Crystal record: LiPt4Ni2Pd2 (Imm2)

LiPt4Ni2Pd2 was derived from MgPt4Pd4 (I4/mmm) by replacing 50% of the Pd by Ni in an ordered pattern, then replacing Mg by Li.

Method
We optimised the atoms and lattice with plane-wave r2SCAN, keeping the symmetry. For comparison we relaxed it with the hybrid HSE06 and PBEsol.

Computing times, on virtual CPUs of a shared AMD EPYC server
Method | k-points | One run
r2SCAN | 9×9×9 | 2.8 min on 4 CPUs
PBEsol | 9×9×9 | 2.3 min on 2 CPUs
r2SCAN+rVV10 | 9×9×9 | 2.5 min on 2 CPUs
HSE06 | 9×9×9 | 4 min on 16 CPUs
PBEsol+DMFT (w2dynamics) | 10×10×10 | not given
One run is the wall time to compute the 9-atom cell from scratch, at fixed geometry with those k-points, plus any analysis of its bands, orbitals and charges, which differs between methods. DMFT's k-points and times are for primitive cells, which can have fewer atoms, and one run covers its bands and all the iterations of its loop.

r2SCAN tends to overstate a metal's moments. HSE06 tends to make a metal's bands too wide and its moments too large, so a GGA is often nearer to measurement. The density of states is a broadened average over interpolated bands, and can be 20% or more from the value at the Fermi level itself. Bulk LiPt4Ni2Pd2 was computed with parallel spins. At its relaxed geometry under PBEsol, the lower of two antiparallel starts ends within 15 meV per magnetic atom, so the true order is left open. That test may not hold for r2SCAN, which finds much larger moments.

Structure
The crystal is orthorhombic, Imm2 (No. 44), with a = 3.812 Å, b = 8.136 Å, c = 8.083 Å. Its sites are Li 2a (0, 0, 0.997); Ni 4d (0, 0.334, 0.671); Pd 4d (0, 0.335, 0.340); Pt 2a (0, 0, 0.666), 2a (0, 0, 0.313), 4d (0, 0.326, 0.001).

Properties
Property | Method and value
Formation energy (eV/atom) | r2SCAN gives −0.148, HSE06 gives −0.314, PBEsol gives −0.105
Spin moment per atom (μB) | r2SCAN gives 0.34, HSE06 gives 0.41, PBEsol gives 0.18
Volume per atom (Å³) | r2SCAN gives 13.93, HSE06 gives 14.17, PBEsol gives 13.52
Density of states at E_F (states/eV per atom) | r2SCAN gives 0.71, HSE06 gives 0.36, PBEsol gives 1.28

It has no band gap in r2SCAN, and the states at the Fermi level are mainly Pt d and Ni d. It has none in HSE06 either. Dynamical mean-field theory (PBEsol+DMFT in w2dynamics; U = 8.5 eV and J = 0.93 eV on Ni d; U = 5.1 eV and J = 0.7 eV on Pd d) describes the paramagnet at 600 K. Such results depend on U and J. The paramagnet is a Fermi liquid. It has a mass enhancement of 1.6 and no large unscreened d moment.

Stability
At 0 K, the machine-learned potential PET-OMat-S finds no imaginary vibration in a supercell of 72 atoms.